Ir2Cu5 (C2/m)

Ir2Cu5 was built from Pt2Ag5 (C2/m) by replacing Pt by Ir, then replacing Ag by Cu.

The geometry is from r2SCAN (500 eV cutoff) under symmetry constraints. Values from the hybrid HISS, PBEsol and the machine-learned potential PET-OMAD-S follow a separate relaxation.

Computing times, on virtual CPUs of a shared AMD EPYC server
Method | k-points | One run
r2SCAN | 10×10×6 | 1.7 min on 1 CPU
PBEsol | 10×10×6 | 66 s on 1 CPU
HISS | 8×8×5 | 52 s on 6 CPUs
PET-OMAD-S | n/a | under 1 s on 1 CPU
One run is the wall time to compute the 7-atom cell from scratch, at fixed geometry with those k-points, plus any analysis of its bands, orbitals and charges, which differs between methods.

HISS tends to make a metal's bands too wide and its moments too large, so a GGA is often nearer to measurement. HISS is a doubly range-separated hybrid on PBE, with exact exchange only at middle range. The density of states is a broadened average over interpolated bands, and can be 20% or more from the value at the Fermi level itself.

Monoclinic, C2/m (No. 12), with a = 8.279 Å, b = 3.699 Å, c = 5.722 Å, β = 97.2°
Cu 2a (0, 0, 0), 4i (0.142, 0, 0.434), 4i (0.431, 0, 0.292)
Ir 4i (0.714, 0, 0.145)

At 0 K, r2SCAN finds no imaginary vibration at the zone centre. In r2SCAN it is unstable against its elements.

Property | r2SCAN | HISS | PBEsol | PET-OMAD-S
Formation energy (eV/atom) | 0.130 | n/a | 0.150 | 0.131
Volume per atom (Å³) | 12.42 | 12.59 | 12.27 | 12.25
Bulk modulus (GPa) | n/a | n/a | 214 | 204
Density of states at E_F (states/eV per atom) | 0.83 | 0.40 | 0.90 | n/a
Shear modulus (GPa) | n/a | n/a | 66 | 62
Debye temperature from elasticity (K) | n/a | n/a | 320 | 312
Highest phonon at Γ (cm⁻¹) | 239 | n/a | 245 | 249

It has no band gap in r2SCAN, and the states at the Fermi level are mainly Ir d and Cu d. It has none in HISS either.